Cubic ZnIr2S4 from first principles

ZnIr2S4 was derived from ZnIr2Se4 (Fd-3m) by replacing Se by S.

The geometry is from r2SCAN (our DFT code, 500 eV cutoff) under symmetry constraints. Single-point runs followed with the hybrid HSE06 (VASP).

Computing times, on virtual CPUs of a shared AMD EPYC server
Method | k-points | One run
r2SCAN (our DFT code) | 4×4×4 | 28 s on 1 CPU
LAK (VASP) | 4×4×4 | not given
SCAN0 (VASP) | 2×2×2 | not given
HSE06 (VASP) | 2×2×2 | not given
One run is the wall time to compute the 14-atom cell from scratch, at fixed geometry with those k-points, plus any analysis of its bands, orbitals and charges, which differs between methods.

Spin-orbit coupling is left out of the properties listed below, though the crystal holds Ir. The formation energy's elemental references include the S8 molecule. For the thermal conductivity, force constants were fitted to randomly displaced supercells, with k-meshes of their own, for the phonons' Boltzmann equation with three-phonon, four-phonon and isotope scattering. The crystal is perfect, ordered and at its 0 K volume, and conduction and scattering by electrons are left out. With r2SCAN or PBEsol, half of about 90 measured crystals came within a fifth and nine in ten within a factor of 2, not counting the softest and most anharmonic, for which no value is given. A learned potential lacks long-range dipole forces, and is typically 10 to 25% from DFT.

The crystal is cubic (Fd-3m). Its primitive cell in extended XYZ format, in Å:
14
Lattice="0 4.9982 4.9982 4.9982 0 4.9982 4.9982 4.9982 0" pbc="T T T"
Zn 7.497 7.497 7.497
Zn 4.998 4.998 4.998
S 8.88 8.88 8.88
S 3.616 3.616 3.616
S 3.616 6.381 6.381
S 8.88 6.115 6.115
S 6.115 6.115 8.88
S 6.381 6.381 3.616
S 6.381 3.616 6.381
S 6.115 8.88 6.115
Ir 1.25 1.25 1.25
Ir 1.25 3.749 3.749
Ir 3.749 3.749 1.25
Ir 3.749 1.25 3.749

Method | Band gap (eV) | Formation energy (eV/atom) | Volume per atom (Å³) | Mean lattice thermal conductivity at 300 K (W/(m K))
r2SCAN | 1.26 | −0.659 | 17.84 | 30.1
HSE06 | 2.15 | n/a | n/a | n/a

In r2SCAN the gap is nearly direct; the valence edge is mainly Ir d and S p. SCAN0 typically makes a semiconductor's gap 0.7 eV too wide. The hybrid SCAN0 in the program VASP disagrees on the band gap, giving 3.09 eV.

At 0 K, r2SCAN finds no imaginary vibration at the zone centre.